Relaxed structures: BaSrGa6AlIn

Biaxial strain was applied to BaSrGa6AlIn in the (010) plane. Positive strain is tensile. Indices refer to the conventional cell of the ordered crystal (Imm2). On the tetragonal axes of the simpler crystal in which Al and In, and Sr and Ba, aren't told apart, (010) is of the type {110}. The atoms and the rest of the lattice relaxed, so that the only stress is the imposed one.

BaSrGa6AlIn (Imm2), -1% biaxial strain in the (010) plane, relaxed in r2SCAN (VASP):
{"group": "Imm2", "cell": {"a": 6.395, "b": 6.53, "c": 21.722}, "sites": [["Al", "2a", 0, 0, 0.6891], ["Al", "2b", 0, 0.5, 0.9403], ["Ba", "2b", 0, 0.5, 0.253], ["Ba", "2b", 0, 0.5, 0.7482], ["Ga", "2a", 0, 0, 0.313], ["Ga", "2a", 0, 0, 0.8089], ["Ga", "2b", 0, 0.5, 0.0568], ["Ga", "2b", 0, 0.5, 0.5622], ["Ga", "8e", 0.2368, 0.2567, 0.8738], ["Ga", "8e", 0.2414, 0.2347, 0.6209], ["In", "2a", 0, 0, 0.1867], ["In", "2b", 0, 0.5, 0.4397], ["Sr", "2a", 0, 0, 0.0044], ["Sr", "2a", 0, 0, 0.4975]]}

BaSrGa6AlIn (Imm2), -1% biaxial strain in the (010) plane, relaxed in PBEsol (GPAW):
{"group": "Imm2", "cell": {"a": 6.359, "b": 6.504, "c": 21.641}, "sites": [["Al", "2a", 0, 0, 0.6896], ["Al", "2b", 0, 0.5, 0.9401], ["Ba", "2b", 0, 0.5, 0.2526], ["Ba", "2b", 0, 0.5, 0.7489], ["Ga", "2a", 0, 0, 0.312], ["Ga", "2a", 0, 0, 0.809], ["Ga", "2b", 0, 0.5, 0.0569], ["Ga", "2b", 0, 0.5, 0.5618], ["Ga", "8e", 0.2399, 0.2556, 0.8736], ["Ga", "8e", 0.2431, 0.2371, 0.6211], ["In", "2a", 0, 0, 0.1871], ["In", "2b", 0, 0.5, 0.44], ["Sr", "2a", 0, 0, 0.0038], ["Sr", "2a", 0, 0, 0.4981]]}

BaSrGa6AlIn (Imm2), +1% biaxial strain in the (010) plane, relaxed in r2SCAN (VASP):
{"group": "Imm2", "cell": {"a": 6.409, "b": 6.524, "c": 22.161}, "sites": [["Al", "2a", 0, 0, 0.3116], ["Al", "2b", 0, 0.5, 0.5594], ["Ba", "2b", 0, 0.5, 0.2462], ["Ba", "2b", 0, 0.5, 0.7515], ["Ga", "2a", 0, 0, 0.1918], ["Ga", "2a", 0, 0, 0.6869], ["Ga", "2b", 0, 0.5, 0.4433], ["Ga", "2b", 0, 0.5, 0.9388], ["Ga", "8e", 0.2361, 0.2417, 0.3791], ["Ga", "8e", 0.2432, 0.2637, 0.6262], ["In", "2a", 0, 0, 0.8128], ["In", "2b", 0, 0.5, 0.0605], ["Sr", "2a", 0, 0, 0.5014], ["Sr", "2a", 0, 0, 0.9957]]}

BaSrGa6AlIn (Imm2), +1% biaxial strain in the (010) plane, relaxed in PBEsol (GPAW):
{"group": "Imm2", "cell": {"a": 6.365, "b": 6.487, "c": 22.079}, "sites": [["Al", "2a", 0, 0, 0.3108], ["Al", "2b", 0, 0.5, 0.5593], ["Ba", "2b", 0, 0.5, 0.2466], ["Ba", "2b", 0, 0.5, 0.751], ["Ga", "2a", 0, 0, 0.1919], ["Ga", "2a", 0, 0, 0.688], ["Ga", "2b", 0, 0.5, 0.4433], ["Ga", "2b", 0, 0.5, 0.9393], ["Ga", "8e", 0.2381, 0.2435, 0.3789], ["Ga", "8e", 0.2442, 0.2611, 0.6264], ["In", "2a", 0, 0, 0.8122], ["In", "2b", 0, 0.5, 0.0602], ["Sr", "2a", 0, 0, 0.5008], ["Sr", "2a", 0, 0, 0.9964]]}

BaSrGa6AlIn (Imm2), +2% biaxial strain in the (010) plane, relaxed in r2SCAN (VASP):
{"group": "Imm2", "cell": {"a": 6.365, "b": 6.588, "c": 22.381}, "sites": [["Al", "2a", 0, 0, 0.312], ["Al", "2b", 0, 0.5, 0.5594], ["Ba", "2b", 0, 0.5, 0.2458], ["Ba", "2b", 0, 0.5, 0.7514], ["Ga", "2a", 0, 0, 0.1918], ["Ga", "2a", 0, 0, 0.6868], ["Ga", "2b", 0, 0.5, 0.4433], ["Ga", "2b", 0, 0.5, 0.9391], ["Ga", "8e", 0.2364, 0.2419, 0.3792], ["Ga", "8e", 0.2429, 0.2638, 0.6262], ["In", "2a", 0, 0, 0.8129], ["In", "2b", 0, 0.5, 0.0606], ["Sr", "2a", 0, 0, 0.5008], ["Sr", "2a", 0, 0, 0.9957]]}

BaSrGa6AlIn (Imm2), +2% biaxial strain in the (010) plane, relaxed in PBEsol (GPAW):
{"group": "Imm2", "cell": {"a": 6.319, "b": 6.551, "c": 22.297}, "sites": [["Al", "2a", 0, 0, 0.3113], ["Al", "2b", 0, 0.5, 0.5592], ["Ba", "2b", 0, 0.5, 0.2462], ["Ba", "2b", 0, 0.5, 0.7509], ["Ga", "2a", 0, 0, 0.1922], ["Ga", "2a", 0, 0, 0.6877], ["Ga", "2b", 0, 0.5, 0.4432], ["Ga", "2b", 0, 0.5, 0.9397], ["Ga", "8e", 0.239, 0.2434, 0.379], ["Ga", "8e", 0.2443, 0.2619, 0.6265], ["In", "2a", 0, 0, 0.812], ["In", "2b", 0, 0.5, 0.0604], ["Sr", "2a", 0, 0, 0.5003], ["Sr", "2a", 0, 0, 0.9963]]}

BaSrGa6AlIn (Imm2), +2% biaxial strain in the (010) plane, other dimensions held, relaxed in r2SCAN (VASP):
{"group": "Imm2", "cell": {"a": 6.464, "b": 6.588, "c": 22.381}, "sites": [["Al", "2a", 0, 0, 0.3119], ["Al", "2b", 0, 0.5, 0.5597], ["Ba", "2b", 0, 0.5, 0.246], ["Ba", "2b", 0, 0.5, 0.7514], ["Ga", "2a", 0, 0, 0.1916], ["Ga", "2a", 0, 0, 0.6869], ["Ga", "2b", 0, 0.5, 0.4433], ["Ga", "2b", 0, 0.5, 0.9388], ["Ga", "8e", 0.236, 0.2418, 0.3792], ["Ga", "8e", 0.2429, 0.2635, 0.6262], ["In", "2a", 0, 0, 0.8131], ["In", "2b", 0, 0.5, 0.0606], ["Sr", "2a", 0, 0, 0.5011], ["Sr", "2a", 0, 0, 0.9954]]}

BaSrGa6AlIn (Imm2), +2% biaxial strain in the (010) plane, other dimensions held, relaxed in PBEsol (GPAW):
{"group": "Imm2", "cell": {"a": 6.426, "b": 6.551, "c": 22.297}, "sites": [["Al", "2a", 0, 0, 0.3112], ["Al", "2b", 0, 0.5, 0.5595], ["Ba", "2b", 0, 0.5, 0.2464], ["Ba", "2b", 0, 0.5, 0.7509], ["Ga", "2a", 0, 0, 0.1918], ["Ga", "2a", 0, 0, 0.6878], ["Ga", "2b", 0, 0.5, 0.4432], ["Ga", "2b", 0, 0.5, 0.9393], ["Ga", "8e", 0.2382, 0.2433, 0.3789], ["Ga", "8e", 0.2442, 0.2612, 0.6265], ["In", "2a", 0, 0, 0.8124], ["In", "2b", 0, 0.5, 0.0604], ["Sr", "2a", 0, 0, 0.5007], ["Sr", "2a", 0, 0, 0.9961]]}
